Relaxed structures: Cd7ZnSeTe7

In Cd7ZnSeTe7, one Te atom in 21 (site 3 of 7) was replaced by P, S or Sb. All runs used one cell of 48 atoms, in which the atoms and the lattice relaxed.

Cd7ZnSeTe7 (Cm), relaxed in r2SCAN:
{"group": "Cm", "cell": {"a": 7.895, "b": 4.558, "c": 29.964, "beta": 95.04}, "sites": [["Cd", "2a", 0.123, 0.5, 0.869], ["Cd", "2a", 0.1278, 0, 0.3834], ["Cd", "2a", 0.2467, 0, 0.7402], ["Cd", "2a", 0.2516, 0.5, 0.2547], ["Cd", "2a", 0.3754, 0, 0.1261], ["Cd", "2a", 0.3755, 0.5, 0.6264], ["Cd", "2a", 0.4992, 0.5, 0.9975], ["Se", "2a", 0.4051, 0.5, 0.7154], ["Te", "2a", 0.0308, 0, 0.0923], ["Te", "2a", 0.031, 0.5, 0.5929], ["Te", "2a", 0.1546, 0.5, 0.9637], ["Te", "2a", 0.1595, 0, 0.4785], ["Te", "2a", 0.2784, 0, 0.8353], ["Te", "2a", 0.2832, 0.5, 0.3495], ["Te", "2a", 0.407, 0, 0.2209], ["Zn", "2a", 0.0014, 0.5, 0.5041]]}

Cd7ZnSeTe7 (Cm), relaxed in PBEsol:
{"group": "Cm", "cell": {"a": 7.818, "b": 4.514, "c": 29.653, "beta": 95.04}, "sites": [["Cd", "2a", 0.0008, 0, 0.0024], ["Cd", "2a", 0.1245, 0, 0.3736], ["Cd", "2a", 0.1246, 0.5, 0.8739], ["Cd", "2a", 0.2484, 0, 0.7454], ["Cd", "2a", 0.2532, 0.5, 0.2598], ["Cd", "2a", 0.3722, 0.5, 0.6167], ["Cd", "2a", 0.377, 0, 0.1309], ["Se", "2a", 0.0948, 0, 0.2844], ["Te", "2a", 0.093, 0.5, 0.7791], ["Te", "2a", 0.2169, 0, 0.6506], ["Te", "2a", 0.2215, 0.5, 0.1645], ["Te", "2a", 0.3405, 0.5, 0.5217], ["Te", "2a", 0.3454, 0, 0.0361], ["Te", "2a", 0.469, 0, 0.4071], ["Te", "2a", 0.4692, 0.5, 0.9076], ["Zn", "2a", 0.4987, 0, 0.4962]]}

Cd7ZnSeTe7 (started in Cm), relaxed in HISS:
{"group": "R3m", "cell": {"a": 4.54, "c": 89.163}, "sites": [["Cd", "3a", 0, 0, 0.1277], ["Cd", "3a", 0, 0, 0.2468], ["Cd", "3a", 0, 0, 0.3753], ["Cd", "3a", 0, 0, 0.6231], ["Cd", "3a", 0, 0, 0.7515], ["Cd", "3a", 0, 0, 0.8755], ["Cd", "3a", 0, 0, 0.9992], ["Se", "3a", 0, 0, 0.9052], ["Te", "3a", 0, 0, 0.0308], ["Te", "3a", 0, 0, 0.1593], ["Te", "3a", 0, 0, 0.2785], ["Te", "3a", 0, 0, 0.4069], ["Te", "3a", 0, 0, 0.531], ["Te", "3a", 0, 0, 0.6547], ["Te", "3a", 0, 0, 0.7831], ["Zn", "3a", 0, 0, 0.5013]]}

P substituting for Te (site 3 of 7) in Cd7ZnSeTe7 (Cm), 1 in 21, relaxed in r2SCAN:
48
Lattice="6.8024 3.9279 -0.0025 0.0005 7.855 0.0025 -2.2835 1.3184 29.7039" pbc="T T T"
Te 2.277 3.922 2.797
Te 0.001 7.864 2.799
Te 4.528 7.85 2.797
Cd 0.002 2.63 3.839
Cd 2.258 6.539 3.839
Cd 4.548 10.466 3.84
Te -0.001 2.667 6.649
Te 2.225 6.522 6.649
Te 4.577 10.45 6.65
Cd 4.535 5.237 7.634
Cd 2.268 9.164 7.637
Cd 0.002 5.236 7.908
P -0.007 5.241 10.409
Te 4.528 5.241 10.443
Te 2.261 9.168 10.445
Cd 2.046 4.056 11.243
Cd -0.005 7.607 11.247
Cd 4.747 7.984 11.245
Te 2.252 3.937 14.121
Te -0.012 7.859 14.124
Te 4.525 7.864 14.121
Zn -0.011 2.634 14.879
Zn 2.249 6.548 14.879
Zn 4.531 10.476 14.879
Te -0.013 2.622 17.546
Te 2.258 6.555 17.546
Te 4.519 10.483 17.545
Cd -0.011 5.243 18.543
Cd 4.523 5.244 18.551
Cd 2.256 9.171 18.554
Se -0.013 5.244 21.208
Se 4.521 5.245 21.213
Se 2.254 9.172 21.216
Cd 2.254 3.936 21.957
Cd -0.013 7.861 21.959
Cd 4.524 7.864 21.957
Te 2.254 3.935 24.801
Te -0.015 7.862 24.803
Te 4.521 7.865 24.801
Cd -0.013 2.626 25.82
Cd 2.254 6.554 25.82
Cd 4.522 10.481 25.827
Te -0.015 2.627 28.647
Te 2.253 6.555 28.647
Te 4.521 10.482 28.654
Cd -2.281 1.32 29.68
Cd -0.011 5.243 29.68
Cd 2.252 9.171 29.68

P substituting for Te (site 3 of 7) in Cd7ZnSeTe7 (Cm), 1 in 21, relaxed in PBEsol:
48
Lattice="6.735 3.8889 -0.0015 0.0004 7.7771 0.0015 -2.2549 1.3019 29.4001" pbc="T T T"
Te 2.254 3.884 2.771
Te 0.001 7.786 2.772
Te 4.483 7.772 2.771
Cd 0.001 2.604 3.802
Cd 2.236 6.474 3.802
Cd 4.502 10.363 3.802
Te 0 2.642 6.582
Te 2.202 6.456 6.582
Te 4.533 10.345 6.583
Cd 4.491 5.185 7.556
Cd 2.246 9.073 7.557
Cd 0.002 5.184 7.821
P -0.004 5.187 10.3
Te 4.486 5.187 10.337
Te 2.241 9.076 10.339
Cd 2.032 4.012 11.12
Cd -0.003 7.535 11.123
Cd 4.698 7.901 11.122
Te 2.236 3.894 13.969
Te -0.007 7.78 13.971
Te 4.484 7.783 13.969
Zn -0.007 2.603 14.717
Zn 2.232 6.482 14.717
Zn 4.489 10.37 14.717
Te -0.008 2.593 17.364
Te 2.24 6.488 17.364
Te 4.479 10.376 17.363
Cd -0.007 5.189 18.353
Cd 4.483 5.189 18.363
Cd 2.238 9.078 18.364
Se -0.008 5.19 20.995
Se 4.481 5.19 21.001
Se 2.236 9.078 21.003
Cd 2.236 3.894 21.736
Cd -0.008 7.78 21.737
Cd 4.483 7.784 21.736
Te 2.237 3.893 24.553
Te -0.01 7.781 24.554
Te 4.481 7.784 24.553
Cd -0.008 2.597 25.561
Cd 2.237 6.486 25.561
Cd 4.482 10.375 25.568
Te -0.009 2.598 28.358
Te 2.236 6.487 28.358
Te 4.481 10.375 28.366
Cd -2.254 1.304 29.38
Cd -0.006 5.188 29.38
Cd 2.234 9.077 29.38

S substituting for Te (site 3 of 7) in Cd7ZnSeTe7 (Cm), 1 in 21, relaxed in r2SCAN:
48
Lattice="6.8068 3.93 0.0001 0.0001 7.8599 -0.0001 -2.2682 1.3095 29.711" pbc="T T T"
Te 2.286 3.92 2.801
Te 0 7.879 2.801
Te 4.521 7.85 2.801
Cd 0 2.648 3.826
Cd 2.245 6.536 3.826
Cd 4.562 10.466 3.826
Te 0 2.669 6.654
Te 2.227 6.525 6.654
Te 4.581 10.455 6.654
Cd 4.538 5.24 7.596
Cd 2.269 9.17 7.595
Cd 0 5.24 7.835
S 0 5.24 10.409
Te 4.538 5.24 10.411
Te 2.269 9.17 10.411
Cd 2.108 4.023 11.282
Cd 0.001 7.673 11.282
Cd 4.7 7.953 11.282
Te 2.253 3.939 14.124
Te 0 7.84 14.124
Te 4.555 7.869 14.124
Zn 0 2.62 14.901
Zn 2.269 6.55 14.901
Zn 4.538 10.48 14.901
Te 0 2.612 17.55
Te 2.276 6.554 17.55
Te 4.531 10.484 17.551
Cd 0.001 5.24 18.548
Cd 4.538 5.24 18.573
Cd 2.269 9.17 18.573
Se 0.001 5.239 21.208
Se 4.538 5.24 21.226
Se 2.269 9.169 21.226
Cd 2.267 3.931 21.973
Cd 0 7.855 21.973
Cd 4.542 7.863 21.973
Te 2.27 3.929 24.812
Te -0.001 7.858 24.811
Te 4.539 7.862 24.812
Cd 0 2.619 25.83
Cd 2.27 6.55 25.83
Cd 4.538 10.48 25.841
Te 0.001 2.619 28.656
Te 2.27 6.55 28.656
Te 4.538 10.48 28.669
Cd 0.004 5.238 29.684
Cd 4.539 5.244 29.685
Cd 2.266 9.167 29.685

S substituting for Te (site 3 of 7) in Cd7ZnSeTe7 (Cm), 1 in 21, relaxed in PBEsol:
48
Lattice="6.7411 3.8921 0.0002 0.0001 7.784 -0.0002 -2.2459 1.2967 29.4066" pbc="T T T"
Te 2.266 3.881 2.773
Te 0 7.805 2.774
Te 4.476 7.773 2.774
Cd 0.001 2.624 3.787
Cd 2.222 6.472 3.787
Cd 4.519 10.364 3.787
Te 0.001 2.644 6.584
Te 2.205 6.462 6.584
Te 4.537 10.354 6.584
Cd 4.495 5.189 7.516
Cd 2.248 9.081 7.515
Cd 0.001 5.189 7.754
S 0.001 5.189 10.301
Te 4.495 5.189 10.303
Te 2.248 9.081 10.303
Cd 2.088 3.984 11.162
Cd 0.001 7.599 11.162
Cd 4.655 7.876 11.162
Te 2.231 3.901 13.976
Te 0.001 7.765 13.976
Te 4.511 7.793 13.976
Zn 0.001 2.591 14.74
Zn 2.25 6.488 14.74
Zn 4.493 10.38 14.74
Te 0.001 2.585 17.369
Te 2.255 6.491 17.369
Te 4.487 10.383 17.369
Cd 0.001 5.189 18.356
Cd 4.495 5.189 18.384
Cd 2.248 9.081 18.384
Se 0.001 5.189 20.993
Se 4.494 5.19 21.014
Se 2.247 9.081 21.014
Cd 2.245 3.894 21.75
Cd 0 7.779 21.75
Cd 4.498 7.787 21.75
Te 2.249 3.891 24.562
Te -0.002 7.781 24.562
Te 4.496 7.787 24.562
Cd 0.001 2.593 25.568
Cd 2.248 6.487 25.568
Cd 4.494 10.379 25.581
Te 0.001 2.594 28.365
Te 2.248 6.486 28.365
Te 4.495 10.378 28.38
Cd 0.005 5.187 29.381
Cd 4.495 5.193 29.383
Cd 2.244 9.079 29.383

S substituting for Te (site 3 of 7) in Cd7ZnSeTe7 (Cm), 1 in 21, relaxed in HISS:
48
Lattice="6.7787 3.9137 0 0 7.8274 0 -2.2597 1.3047 29.5825" pbc="T T T"
Te 2.275 3.905 2.79
Te 0 7.845 2.791
Te 4.504 7.818 2.791
Cd 0 2.635 3.804
Cd 2.238 6.51 3.804
Cd 4.541 10.424 3.804
Te 0 2.656 6.621
Te 2.219 6.499 6.621
Te 4.56 10.413 6.621
Cd 4.519 5.218 7.555
Cd 2.26 9.132 7.555
Cd 0 5.218 7.789
S 0 5.218 10.354
Te 4.519 5.218 10.357
Te 2.26 9.132 10.357
Cd 2.1 4.006 11.222
Cd 0 7.643 11.222
Cd 4.679 7.92 11.222
Te 2.242 3.924 14.052
Te 0 7.808 14.052
Te 4.536 7.837 14.052
Zn 0 2.608 14.835
Zn 2.261 6.523 14.835
Zn 4.518 10.437 14.835
Te 0 2.602 17.482
Te 2.266 6.527 17.482
Te 4.513 10.44 17.483
Cd 0 5.218 18.474
Cd 4.519 5.218 18.496
Cd 2.259 9.132 18.496
Se 0 5.218 21.123
Se 4.519 5.219 21.138
Se 2.259 9.132 21.138
Cd 2.257 3.915 21.888
Cd -0.001 7.824 21.888
Cd 4.522 7.83 21.888
Te 2.26 3.913 24.715
Te -0.002 7.826 24.715
Te 4.52 7.83 24.715
Cd 0 2.609 25.723
Cd 2.26 6.523 25.723
Cd 4.518 10.437 25.733
Te 0 2.609 28.539
Te 2.26 6.523 28.539
Te 4.519 10.437 28.55
Cd 0.003 5.217 29.556
Cd 4.519 5.222 29.557
Cd 2.256 9.13 29.557

Sb substituting for Te (site 3 of 7) in Cd7ZnSeTe7 (Cm), 1 in 21, spin-polarized, relaxed in r2SCAN:
48
Lattice="6.8219 3.9401 -0.0005 0.0012 7.878 0.0005 -2.2769 1.3145 29.9348" pbc="T T T"
Te 0.002 7.871 2.75
Te 4.556 7.881 2.749
Te 2.27 3.942 2.75
Cd 0.002 2.616 3.771
Cd 2.284 6.569 3.771
Cd 4.544 10.508 3.772
Te 0.001 2.626 6.594
Te 2.276 6.565 6.594
Te 4.552 10.503 6.595
Cd 4.549 5.252 7.625
Cd 2.277 9.191 7.626
Cd 0.004 5.25 7.67
Sb -0.001 5.253 10.422
Te 4.546 5.251 10.469
Te 2.276 9.194 10.47
Cd 2.216 3.973 11.49
Cd 0.004 7.809 11.487
Cd 4.61 7.91 11.486
Te 2.277 3.938 14.333
Te -0.004 7.891 14.332
Te 4.535 7.876 14.331
Zn -0.005 2.639 15.101
Zn 2.26 6.564 15.101
Zn 4.554 10.502 15.099
Te -0.004 2.63 17.754
Te 2.269 6.567 17.754
Te 4.546 10.506 17.752
Cd -0.003 5.254 18.764
Cd 4.544 5.255 18.756
Cd 2.272 9.194 18.757
Se -0.003 5.254 21.419
Se 4.545 5.255 21.413
Se 2.272 9.194 21.414
Cd 2.272 3.941 22.16
Cd -0.002 7.881 22.161
Cd 4.544 7.88 22.161
Te 2.271 3.941 25
Te -0.001 7.88 25
Te 4.546 7.88 25
Cd -0.002 2.628 26.015
Cd 2.272 6.567 26.015
Cd 4.547 10.506 26.012
Te -0.002 2.628 28.842
Te 2.272 6.567 28.842
Te 4.547 10.506 28.839
Cd -0.002 5.254 29.859
Cd 4.546 5.253 29.858
Cd 2.274 9.193 29.858

Sb substituting for Te (site 3 of 7) in Cd7ZnSeTe7 (Cm), 1 in 21, spin-polarized, relaxed in PBEsol:
48
Lattice="6.7582 3.9028 -0.0003 0.0008 7.8042 0.0003 -2.2548 1.3018 29.5984" pbc="T T T"
Te 2.247 3.906 2.725
Te 0.001 7.796 2.725
Te 4.513 7.808 2.725
Cd 0.001 2.591 3.735
Cd 2.263 6.508 3.735
Cd 4.499 10.41 3.735
Te 0.001 2.602 6.526
Te 2.253 6.503 6.526
Te 4.509 10.405 6.527
Cd 4.506 5.203 7.546
Cd 2.254 9.105 7.546
Cd 0.003 5.202 7.583
Sb -0.001 5.204 10.312
Te 4.505 5.203 10.353
Te 2.253 9.106 10.354
Cd 2.199 3.934 11.345
Cd 0.002 7.741 11.344
Cd 4.561 7.835 11.344
Te 2.259 3.899 14.162
Te -0.002 7.817 14.162
Te 4.494 7.801 14.162
Zn -0.003 2.614 14.915
Zn 2.241 6.5 14.915
Zn 4.513 10.402 14.913
Te -0.002 2.605 17.549
Te 2.249 6.504 17.549
Te 4.505 10.407 17.548
Cd -0.002 5.204 18.549
Cd 4.503 5.204 18.54
Cd 2.251 9.106 18.54
Se -0.002 5.204 21.182
Se 4.503 5.205 21.176
Se 2.251 9.107 21.176
Cd 2.252 3.903 21.911
Cd -0.001 7.807 21.911
Cd 4.502 7.805 21.911
Te 2.25 3.904 24.724
Te -0.001 7.806 24.725
Te 4.503 7.805 24.724
Cd -0.002 2.603 25.726
Cd 2.251 6.505 25.726
Cd 4.505 10.407 25.723
Te -0.002 2.603 28.524
Te 2.251 6.505 28.524
Te 4.505 10.407 28.521
Cd -0.002 5.204 29.528
Cd 4.504 5.203 29.527
Cd 2.253 9.107 29.528
